Relaxed structures: Nb2CSSe

In Nb2CSSe, one C atom in 7 was replaced by N or Si. All runs used one cell of 35 atoms, in which the atoms and the lattice relaxed.

Nb2CSSe (P3m1), relaxed in r2SCAN+D3(BJ):
{"group": "P3m1", "cell": {"a": 3.293, "c": 8.794}, "sites": [["C", "1b", "1/3", "2/3", 0.877], ["Nb", "1a", 0, 0, 0.013], ["Nb", "1c", "2/3", "1/3", 0.7461], ["S", "1c", "2/3", "1/3", 0.1958], ["Se", "1a", 0, 0, 0.5408]]}

Nb2CSSe (P3m1), relaxed in rVV10:
{"group": "P3m1", "cell": {"a": 3.332, "c": 8.898}, "sites": [["C", "1c", "2/3", "1/3", 0.8772], ["Nb", "1a", 0, 0, 0.0129], ["Nb", "1b", "1/3", "2/3", 0.747], ["S", "1b", "1/3", "2/3", 0.1964], ["Se", "1a", 0, 0, 0.5393]]}

Nb2CSSe (P3m1), relaxed in HSE06+D3(BJ):
{"group": "P3m1", "cell": {"a": 3.236, "c": 8.534}, "sites": [["C", "1c", "2/3", "1/3", 0.1228], ["Nb", "1a", 0, 0, 0.9836], ["Nb", "1b", "1/3", "2/3", 0.2573], ["S", "1b", "1/3", "2/3", 0.7953], ["Se", "1a", 0, 0, 0.4683]]}

N substituting for C in Nb2CSSe (P3m1), 1 in 7, relaxed in r2SCAN+D3(BJ):
{"group": "P3", "cell": {"a": 8.718, "c": 8.785}, "sites": [["C", "3d", 0.047, 0.8097, 0.8774], ["C", "3d", 0.4761, 0.0959, 0.8767], ["N", "1b", "1/3", "2/3", 0.8767], ["Nb", "1a", 0, 0, 0.7472], ["Nb", "1c", "2/3", "1/3", 0.0117], ["Nb", "3d", 0.0908, 0.6185, 0.0116], ["Nb", "3d", 0.1403, 0.4253, 0.7476], ["Nb", "3d", 0.238, 0.0476, 0.0137], ["Nb", "3d", 0.4287, 0.2857, 0.7456], ["S", "1a", 0, 0, 0.1964], ["S", "3d", 0.1438, 0.4297, 0.1942], ["S", "3d", 0.4287, 0.2873, 0.1954], ["Se", "1c", "2/3", "1/3", 0.5403], ["Se", "3d", 0.0958, 0.6189, 0.542], ["Se", "3d", 0.238, 0.0456, 0.5417]]}

N substituting for C in Nb2CSSe (P3m1), 1 in 7, relaxed in rVV10:
{"group": "P3", "cell": {"a": 8.822, "c": 8.884}, "sites": [["C", "3d", 0.0469, 0.8098, 0.8775], ["C", "3d", 0.4762, 0.0961, 0.8769], ["N", "1b", "1/3", "2/3", 0.8767], ["Nb", "1a", 0, 0, 0.7479], ["Nb", "1c", "2/3", "1/3", 0.0119], ["Nb", "3d", 0.0907, 0.6183, 0.0117], ["Nb", "3d", 0.1404, 0.4254, 0.7484], ["Nb", "3d", 0.238, 0.0476, 0.0136], ["Nb", "3d", 0.4287, 0.2856, 0.7465], ["S", "1a", 0, 0, 0.1971], ["S", "3d", 0.1437, 0.4295, 0.195], ["S", "3d", 0.4287, 0.2872, 0.1962], ["Se", "1c", "2/3", "1/3", 0.5386], ["Se", "3d", 0.0957, 0.6189, 0.5401], ["Se", "3d", 0.238, 0.0457, 0.5399]]}

N substituting for C in Nb2CSSe (P3m1), 1 in 7, relaxed in HSE06+D3(BJ):
{"group": "P3", "cell": {"a": 8.566, "c": 8.514}, "sites": [["C", "3d", 0.047, 0.8097, 0.8775], ["C", "3d", 0.4761, 0.0958, 0.8769], ["N", "1b", "1/3", "2/3", 0.8773], ["Nb", "1a", 0, 0, 0.7436], ["Nb", "1c", "2/3", "1/3", 0.0155], ["Nb", "3d", 0.0915, 0.6185, 0.0152], ["Nb", "3d", 0.1409, 0.4259, 0.7441], ["Nb", "3d", 0.238, 0.0475, 0.0171], ["Nb", "3d", 0.4287, 0.2858, 0.7422], ["S", "1a", 0, 0, 0.2056], ["S", "3d", 0.1437, 0.4296, 0.2037], ["S", "3d", 0.4286, 0.2873, 0.2046], ["Se", "1c", "2/3", "1/3", 0.5308], ["Se", "3d", 0.0957, 0.6188, 0.5322], ["Se", "3d", 0.238, 0.0457, 0.5321]]}

Si substituting for C in Nb2CSSe (P3m1), 1 in 7, relaxed in r2SCAN+D3(BJ):
{"group": "P3", "cell": {"a": 8.839, "c": 8.805}, "sites": [["C", "3d", 0.0474, 0.8099, 0.8787], ["C", "3d", 0.4759, 0.0966, 0.8774], ["Nb", "1a", 0, 0, 0.7488], ["Nb", "1c", "2/3", "1/3", 0.01], ["Nb", "3d", 0.0758, 0.6148, 0.0207], ["Nb", "3d", 0.1199, 0.3993, 0.7383], ["Nb", "3d", 0.2364, 0.0504, 0.0142], ["Nb", "3d", 0.4305, 0.2859, 0.7456], ["S", "1a", 0, 0, 0.1948], ["S", "3d", 0.1428, 0.4276, 0.1923], ["S", "3d", 0.4302, 0.2799, 0.2], ["Se", "1c", "2/3", "1/3", 0.5435], ["Se", "3d", 0.0952, 0.6179, 0.5459], ["Se", "3d", 0.2365, 0.0564, 0.5353], ["Si", "1b", "1/3", "2/3", 0.8679]]}

Si substituting for C in Nb2CSSe (P3m1), 1 in 7, relaxed in rVV10:
{"group": "P3", "cell": {"a": 8.946, "c": 8.901}, "sites": [["C", "3d", 0.0474, 0.8102, 0.8791], ["C", "3d", 0.4759, 0.0971, 0.8777], ["Nb", "1a", 0, 0, 0.7495], ["Nb", "1c", "2/3", "1/3", 0.0102], ["Nb", "3d", 0.0758, 0.6146, 0.0203], ["Nb", "3d", 0.1184, 0.3975, 0.7392], ["Nb", "3d", 0.2364, 0.0506, 0.0146], ["Nb", "3d", 0.4305, 0.2862, 0.7464], ["S", "1a", 0, 0, 0.1959], ["S", "3d", 0.1429, 0.4277, 0.193], ["S", "3d", 0.4303, 0.2805, 0.2008], ["Se", "1c", "2/3", "1/3", 0.5419], ["Se", "3d", 0.0954, 0.6178, 0.5443], ["Se", "3d", 0.2366, 0.0565, 0.5333], ["Si", "1b", "1/3", "2/3", 0.8662]]}

Si substituting for C in Nb2CSSe (P3m1), 1 in 7, relaxed in HSE06+D3(BJ):
{"group": "P3", "cell": {"a": 8.685, "c": 8.553}, "sites": [["C", "3d", 0.0475, 0.8099, 0.879], ["C", "3d", 0.4757, 0.0965, 0.8776], ["Nb", "1a", 0, 0, 0.7461], ["Nb", "1c", "2/3", "1/3", 0.0133], ["Nb", "3d", 0.0762, 0.6149, 0.0243], ["Nb", "3d", 0.12, 0.3996, 0.7342], ["Nb", "3d", 0.2368, 0.0502, 0.0174], ["Nb", "3d", 0.4304, 0.2862, 0.7426], ["S", "1a", 0, 0, 0.2031], ["S", "3d", 0.1428, 0.4276, 0.2012], ["S", "3d", 0.4304, 0.28, 0.2086], ["Se", "1c", "2/3", "1/3", 0.5349], ["Se", "3d", 0.0954, 0.6179, 0.5368], ["Se", "3d", 0.2362, 0.0568, 0.5266], ["Si", "1b", "1/3", "2/3", 0.8673]]}
